Relaxed structures: InCu7O4

One point defect at a time was put into InCu7O4: Cu vacancy (site 4 of 4); H interstitial. The perfect cell has 24 atoms. Its lattice was held, and the atoms relaxed.

InCu7O4 (P2/m), relaxed in PBE (VASP):
{"group": "P2/m", "cell": {"a": 4.421, "b": 5.94, "c": 6.832, "beta": 99.7}, "sites": [["Cu", "1a", 0, 0, 0], ["Cu", "1b", 0, 0.5, 0], ["Cu", "1f", 0, 0.5, 0.5], ["Cu", "4o", 0.4502, 0.2498, 0.7915], ["In", "1c", 0, 0, 0.5], ["O", "2m", 0.3024, 0, 0.2246], ["O", "2n", 0.1859, 0.5, 0.7701]]}

A neutral Cu vacancy (site 4 of 4) in InCu7O4 (P2/m), 24-atom cell, spin-polarized, relaxed in PBE (VASP):
{"group": "C2/m", "cell": {"a": 8.843, "b": 11.88, "c": 7.486, "beta": 115.9}, "sites": [["Cu", "2c", 0, 0, 0.5], ["Cu", "4e", 0.25, 0.25, 0], ["Cu", "4i", 0.2471, 0.5, 0.0107], ["Cu", "8j", 0.0758, 0.3756, 0.2069], ["Cu", "8j", 0.0761, 0.1288, 0.2104], ["In", "4h", 0, 0.2757, 0.5], ["O", "4i", 0.0384, 0, 0.7662], ["O", "4i", 0.046, 0.5, 0.7818], ["O", "8j", 0.2141, 0.2512, 0.2287]]}

A neutral H interstitial in InCu7O4 (P2/m), 24-atom cell, relaxed in PBE (VASP):
25
Lattice="-4.4038 5.9402 0.3923 -4.4038 -5.9402 0.3923 3.8547 0 6.4178" pbc="T T T"
Cu -4.424 2.97 0.759
Cu -2.001 1.496 1.544
Cu -2.046 -1.475 1.746
O -3.138 0.049 1.746
Cu -6.405 -1.496 1.936
O -5.255 -2.97 1.983
O -7.539 -0.047 2.139
Cu -6.449 1.477 2.138
O -5.311 2.972 2.353
Cu -3.627 -2.969 3.173
In -0.173 0.143 3.382
In -4.579 -0.142 3.775
Cu -1.281 -2.971 3.957
H -0.416 2.968 4.806
O 2.67 -0.056 4.987
O 0.388 -2.97 5.104
Cu 1.65 1.556 5.056
Cu 1.502 -1.475 5.216
Cu -2.755 -1.557 5.447
O -1.736 0.054 5.378
O 0.276 2.969 5.509
Cu -2.903 1.474 5.608
Cu -0.58 -2.97 6.708
Cu -0.526 0.04 6.784
Cu -4.928 -0.04 7.177
